Ti2MoVSi4 (Pmm2)

Ti2MoVSi4 was derived from Ti2NbVSi4 (Pmm2; itself made from TiSi by substitution) by replacing Nb by Mo.

VASP relaxed the cell in PBE, with PBE PAW potentials (Si, Ti_sv, V_sv, Mo_sv), a 500 eV cutoff, Gaussian smearing of 0.1 eV. A copy was also relaxed with the machine-learned potential PET-OMat-S.

Computing times, on virtual CPUs of a shared server
Method | k-points | One run
PBE (VASP) | 11×5×8 | 3.6 min on 1 CPU
PET-OMat-S | n/a | under 1 s on 1 CPU
One run is the wall time to compute the 8-atom cell from scratch, at fixed geometry with those k-points, plus any analysis of its bands, orbitals and charges, which differs between methods.

The cell's proportions changed by 32% as it relaxed. The density of states is a broadened average over interpolated bands, and can be 20% or more from the value at the Fermi level itself. The k-mesh alone can make changes of about 3% in the density of states, so its trend here is hardly resolved.

data_Ti2MoVSi4
_symmetry_space_group_name_H-M 'Pmm2'
_symmetry_Int_Tables_number 25
_cell_length_a 2.934
_cell_length_b 8.026
_cell_length_c 4.931
_cell_angle_alpha 90
_cell_angle_beta 90
_cell_angle_gamma 90
loop_
_atom_site_label
_atom_site_fract_x
_atom_site_fract_y
_atom_site_fract_z
Si1 0 0.2419 0.6266
Si2 0.5 0.2418 0.1359
Ti1 0 0.5 0.9695
Ti2 0.5 0.5 0.4704
V1 0.5 0 0.4707
Mo1 0 0 0.9703

At 0 K, PET-OMat-S finds no imaginary vibration in a supercell of 64 atoms.

Property | Method and value
Formation energy (eV/atom) | PBE gives −0.386, PET-OMat-S gives −0.386
Volume per atom (Å³) | PBE gives 14.51, PET-OMat-S gives 14.53
Bulk modulus (GPa) | PET-OMat-S gives 155
Density of states at E_F (states/eV per atom) | PBE gives 0.60

It has no band gap in PBE, and the states at the Fermi level are mainly V d, Ti d and Mo d.